Relaxed structures: HfNb2Ti3C6

In HfNb2Ti3C6, one C atom in 18 (site 2 of 2) was replaced by B, Si or Cl. All runs used one cell of 36 atoms, in which the atoms and the lattice relaxed.

HfNb2Ti3C6 (C2/m), relaxed in r2SCAN:
{"group": "C2/m", "cell": {"a": 5.439, "b": 9.426, "c": 5.413, "beta": 109.49}, "sites": [["C", "4i", 0.2487, 0, 0.257], ["C", "8j", 0.2457, 0.1683, 0.7425], ["Hf", "2b", 0, 0.5, 0], ["Nb", "4g", 0, 0.1664, 0], ["Ti", "2c", 0, 0, 0.5], ["Ti", "4h", 0, 0.3336, 0.5]]}

HfNb2Ti3C6 (C2/m), relaxed in PBEsol:
{"group": "C2/m", "cell": {"a": 5.4, "b": 9.355, "c": 5.372, "beta": 109.53}, "sites": [["C", "4i", 0.2489, 0, 0.2579], ["C", "8j", 0.2454, 0.1683, 0.7416], ["Hf", "2b", 0, 0.5, 0], ["Nb", "4g", 0, 0.1665, 0], ["Ti", "2c", 0, 0, 0.5], ["Ti", "4h", 0, 0.3337, 0.5]]}

B substituting for C (site 2 of 2) in HfNb2Ti3C6 (C2/m), 1 in 18, relaxed in r2SCAN:
36
Lattice="0.9079 -4.7206 5.1116 0.9079 4.7206 5.1116 -7.2696 0 5.1128" pbc="T T T"
Ti -0.952 0 2.571
C -0.018 -1.592 3.796
C -2.709 0 3.8
C -0.018 1.592 3.796
Nb 0.901 -3.138 5.104
Nb -1.813 -1.579 5.117
Hf -4.521 0 5.096
Nb -1.813 1.579 5.117
Nb 0.901 3.138 5.104
C -0.908 -3.129 6.43
C -3.619 -1.593 6.427
B -6.391 0 6.44
C -0.929 0 6.424
C -3.619 1.593 6.427
C -0.908 3.129 6.43
Ti -2.728 -3.141 7.661
Ti -5.434 -1.604 7.683
Ti 0.001 -1.569 7.669
Ti -2.728 0 7.668
Ti -5.434 1.604 7.683
Ti 0.001 1.569 7.669
Ti -2.728 3.141 7.661
C -4.548 -3.132 8.906
C -1.828 -1.586 8.908
C -4.518 0 8.914
C 0.922 0 8.905
C -1.828 1.586 8.908
C -4.548 3.132 8.906
Nb -3.636 -1.57 10.223
Hf -6.361 0 10.216
Hf -0.909 0 10.222
Nb -3.636 1.57 10.223
C -5.44 -1.582 11.54
C -2.748 0 11.532
C -5.44 1.582 11.54
Ti -4.548 0 12.775

B substituting for C (site 2 of 2) in HfNb2Ti3C6 (C2/m), 1 in 18, relaxed in PBEsol:
36
Lattice="0.9002 -4.6863 5.0731 0.9002 4.6863 5.0731 -7.2145 0 5.0753" pbc="T T T"
Ti -0.948 0 2.555
C -0.017 -1.58 3.762
C -2.689 0 3.768
C -0.017 1.58 3.762
Nb 0.89 -3.109 5.06
Nb -1.801 -1.568 5.08
Hf -4.485 0 5.058
Nb -1.801 1.568 5.08
Nb 0.89 3.109 5.06
C -0.9 -3.107 6.386
C -3.593 -1.581 6.383
B -6.342 0 6.399
C -0.922 0 6.381
C -3.593 1.581 6.383
C -0.9 3.107 6.386
Ti -2.707 -3.12 7.604
Ti -5.389 -1.594 7.628
Ti -0.001 -1.556 7.609
Ti -2.708 0 7.611
Ti -5.389 1.594 7.628
Ti -0.001 1.556 7.609
Ti -2.707 3.12 7.604
C -4.516 -3.11 8.836
C -1.815 -1.574 8.838
C -4.485 0 8.842
C 0.914 0 8.834
C -1.815 1.574 8.838
C -4.516 3.11 8.836
Nb -3.61 -1.56 10.148
Hf -6.313 0 10.14
Hf -0.903 0 10.146
Nb -3.61 1.56 10.148
C -2.729 0 11.449
C -5.401 -1.571 11.457
C -5.401 1.571 11.457
Ti -4.515 0 12.68

Si substituting for C (site 2 of 2) in HfNb2Ti3C6 (C2/m), 1 in 18, relaxed in r2SCAN:
36
Lattice="0.9173 -4.7586 5.1428 0.9173 4.7586 5.1428 -7.331 0 5.1415" pbc="T T T"
Ti -1.103 0 2.648
C -0.031 -1.601 3.809
C -2.751 0 3.833
C -0.031 1.601 3.809
Nb 0.858 -3.096 5.062
Hf -4.495 0 5.091
Nb 0.858 3.096 5.062
Nb -1.832 -1.6 5.17
Nb -1.832 1.6 5.17
C -0.933 -3.151 6.465
C -3.639 -1.616 6.468
C -0.933 0 6.458
C -3.639 1.616 6.468
C -0.933 3.151 6.465
Si -6.451 0 6.578
Ti -2.744 -3.16 7.695
Ti -0.01 -1.569 7.705
Ti -2.732 0 7.726
Ti -0.01 1.569 7.705
Ti -2.744 3.16 7.695
Ti -5.385 -1.727 7.768
Ti -5.385 1.727 7.768
C 0.919 0 8.946
C -4.569 -3.179 8.968
C -1.839 -1.593 8.963
C -4.531 0 8.973
C -1.839 1.593 8.963
C -4.569 3.179 8.968
Nb -3.652 -1.565 10.282
Hf -6.409 0 10.26
Hf -0.917 0 10.279
Nb -3.652 1.565 10.282
C -5.481 -1.577 11.595
C -2.766 0 11.588
C -5.481 1.577 11.595
Ti -4.589 0 12.831

Si substituting for C (site 2 of 2) in HfNb2Ti3C6 (C2/m), 1 in 18, relaxed in PBEsol:
36
Lattice="0.9104 -4.722 5.1012 0.9104 4.722 5.1012 -7.2779 0 5.1002" pbc="T T T"
Ti -1.103 0 2.628
C -0.029 -1.583 3.764
C -2.734 0 3.8
C -0.029 1.583 3.764
Nb 0.85 -3.068 5.019
Nb 0.85 3.068 5.019
Nb -1.819 -1.587 5.124
Hf -4.461 0 5.057
Nb -1.819 1.587 5.124
C -0.922 -3.128 6.415
C -3.613 -1.603 6.42
C -0.926 0 6.409
C -3.613 1.603 6.42
C -0.922 3.128 6.415
Si -6.407 0 6.538
Ti -2.725 -3.139 7.634
Ti -0.009 -1.558 7.639
Ti -0.009 1.558 7.639
Ti -2.725 3.139 7.634
Ti -5.342 -1.717 7.711
Ti -2.714 0 7.661
Ti -5.342 1.717 7.711
C -4.536 -3.159 8.898
C -1.826 -1.582 8.887
C -4.502 0 8.892
C 0.915 0 8.871
C -1.826 1.582 8.887
C -4.536 3.159 8.898
Nb -3.627 -1.558 10.202
Hf -6.364 0 10.173
Hf -0.909 0 10.195
Nb -3.627 1.558 10.202
C -5.443 -1.569 11.505
C -2.747 0 11.5
C -5.443 1.569 11.505
Ti -4.554 0 12.733

Cl substituting for C (site 2 of 2) in HfNb2Ti3C6 (C2/m), 1 in 18, relaxed in r2SCAN:
36
Lattice="0.914 -4.7544 5.1587 0.914 4.7544 5.1587 -7.3165 0 5.1596" pbc="T T T"
Ti -1.096 0 2.733
C -0.021 -1.573 3.793
C -2.747 0 3.833
C -0.021 1.573 3.793
Nb 0.806 -3.004 5.021
Nb 0.806 3.004 5.021
Hf -4.452 0 5.079
Nb -1.844 -1.59 5.191
Nb -1.844 1.59 5.191
C -0.898 -3.154 6.478
C -3.652 -1.606 6.503
Cl -6.438 0 6.545
C -0.935 0 6.493
C -3.652 1.606 6.503
C -0.898 3.154 6.478
Ti -2.731 -3.163 7.722
Ti -0.024 -1.593 7.71
Ti -0.024 1.593 7.71
Ti -2.731 3.163 7.722
Ti -5.34 -1.739 7.814
Ti -2.737 0 7.753
Ti -5.34 1.739 7.814
C -4.576 -3.178 9.017
C -1.84 -1.598 8.995
C -4.541 0 8.984
C 0.942 0 9.008
C -1.84 1.598 8.995
C -4.576 3.178 9.017
Nb -3.648 -1.576 10.333
Hf -6.397 0 10.311
Hf -0.904 0 10.319
Nb -3.648 1.576 10.333
C -5.476 -1.609 11.632
C -2.761 0 11.633
C -5.476 1.609 11.632
Ti -4.583 0 12.899

Cl substituting for C (site 2 of 2) in HfNb2Ti3C6 (C2/m), 1 in 18, relaxed in PBEsol:
36
Lattice="0.9052 -4.7165 5.1162 0.9052 4.7165 5.1162 -7.2607 0 5.1196" pbc="T T T"
Ti -1.089 0 2.695
C -0.024 -1.561 3.756
C -2.73 0 3.807
C -0.024 1.561 3.756
Nb 0.814 -2.992 4.983
Nb 0.814 2.992 4.983
Nb -1.832 -1.576 5.144
Hf -4.431 0 5.054
Nb -1.832 1.576 5.144
C -0.892 -3.129 6.426
C -0.929 0 6.44
C -0.892 3.129 6.426
C -3.621 -1.593 6.454
Cl -6.399 0 6.507
C -3.621 1.593 6.454
Ti -0.023 -1.58 7.648
Ti -0.023 1.58 7.648
Ti -2.716 -3.144 7.667
Ti -5.308 -1.718 7.748
Ti -2.718 0 7.687
Ti -5.308 1.718 7.748
Ti -2.716 3.144 7.667
C -4.54 -3.154 8.944
C -1.828 -1.588 8.918
C -4.51 0 8.906
C 0.93 0 8.925
C -1.828 1.588 8.918
C -4.54 3.154 8.944
Nb -3.622 -1.568 10.249
Hf -6.351 0 10.226
Hf -0.901 0 10.233
Nb -3.622 1.568 10.249
C -5.437 -1.598 11.542
C -2.743 0 11.545
C -5.437 1.598 11.542
Ti -4.548 0 12.794
